CsInSe2 (I-4m2)

CsInSe2 was modelled from CsInTe2 (I-4m2) by replacing Te by Se.

Structure relaxed by HSE06 in the program VASP. Also run on that structure: MS2 (GPAW). Relaxed separately: r2SCAN (VASP) and the machine-learned potential MACE-MPA-0.

Computing times, on virtual CPUs of a shared Intel Xeon server
Method | k-points | One run
HSE06 (VASP) | 4×4×4 | not given
r2SCAN (VASP) | 7×7×7 | not given
MS2 (GPAW) | 7×7×7 | 11 min on 2 CPUs
DD-r2SCANH (VASP) | 4×4×4 | not given
MACE-MPA-0 | n/a | under 1 s on 1 CPU
One run is the wall time to compute the 4-atom cell from scratch, at fixed geometry with those k-points, plus any analysis of its bands, orbitals and charges, which differs between methods. One run of DD-r2SCANH (VASP) leaves out the run for its permittivity. Semilocal runs correct the energies, forces and stresses of HSE06 (VASP) for a coarse k-mesh, and a single run's time leaves them out.

The HSE06 k-mesh is coarse, which can put its gap about 0.05 eV off.

Property | Method and value
Band gap (eV) | HSE06 gives 1.99, r2SCAN gives 1.48, MS2 gives 1.52
Formation energy (eV/atom) | HSE06 gives −1.018, r2SCAN gives −1.099, MACE-MPA-0 gives −0.907
Volume per atom (Å³) | HSE06 gives 33.40, r2SCAN gives 33.33, MACE-MPA-0 gives 34.70
Bulk modulus (GPa) | MACE-MPA-0 gives 24
Harmonic-mean electron mass (m_e) | r2SCAN gives 0.211
Harmonic-mean hole mass (m_e) | r2SCAN gives 1.14
Shear modulus (GPa) | MACE-MPA-0 gives 11
Debye temperature from elasticity (K) | MACE-MPA-0 gives 155

In HSE06 the conduction edge is mainly In s, Se s and Se p. All-electron PBEsol in the program Elk disagrees on the band gap, giving 0.90 eV. LDA in the program GPAW disagrees on the volume per atom, giving 30.64 Å³.

At 0 K, HSE06 finds no imaginary vibration at the zone centre.

data_CsInSe2
_symmetry_space_group_name_H-M 'I-4m2'
_symmetry_Int_Tables_number 119
_cell_length_a 4.167
_cell_length_b 4.167
_cell_length_c 15.392
_cell_angle_alpha 90
_cell_angle_beta 90
_cell_angle_gamma 90
loop_
_atom_site_label
_atom_site_fract_x
_atom_site_fract_y
_atom_site_fract_z
In1 0 0.5 0.25
Se1 0 0 0.3528
Cs1 0 0 0